Relaxed structures: MnTe

Biaxial strain was applied to MnTe in the (11-20) plane. Positive strain is tensile. The atoms and the rest of the lattice relaxed, so that the only stress is the imposed one.

MnTe (P63/mmc), +0.5% biaxial strain in the (11-20) plane, spin-polarized, relaxed in PBEsol (VASP) (doubtful):
{"group": "Cmcm", "cell": {"a": 3.975, "b": 6.942, "c": 6.271}, "sites": [["Mn", "4a", 0, 0, 0], ["Te", "4c", 0, 0.3329, 0.75]]}

MnTe (P63/mmc), +1% biaxial strain in the (11-20) plane, spin-polarized, relaxed in PBEsol (VASP) (doubtful):
{"group": "Cmcm", "cell": {"a": 3.962, "b": 6.977, "c": 6.303}, "sites": [["Mn", "4a", 0, 0, 0], ["Te", "4c", 0, 0.3324, 0.75]]}

MnTe (P63/mmc), +1.5% biaxial strain in the (11-20) plane, spin-polarized, relaxed in PBEsol (VASP) (doubtful):
{"group": "Cmcm", "cell": {"a": 3.948, "b": 7.011, "c": 6.334}, "sites": [["Mn", "4a", 0, 0, 0], ["Te", "4c", 0, 0.332, 0.75]]}

MnTe (P63/mmc), +1.5% biaxial strain in the (11-20) plane, other dimensions held, spin-polarized, relaxed in PBEsol (VASP) (doubtful):
{"group": "Cmcm", "cell": {"a": 3.988, "b": 7.011, "c": 6.334}, "sites": [["Mn", "4a", 0, 0, 0], ["Te", "4c", 0, 0.3326, 0.75]]}
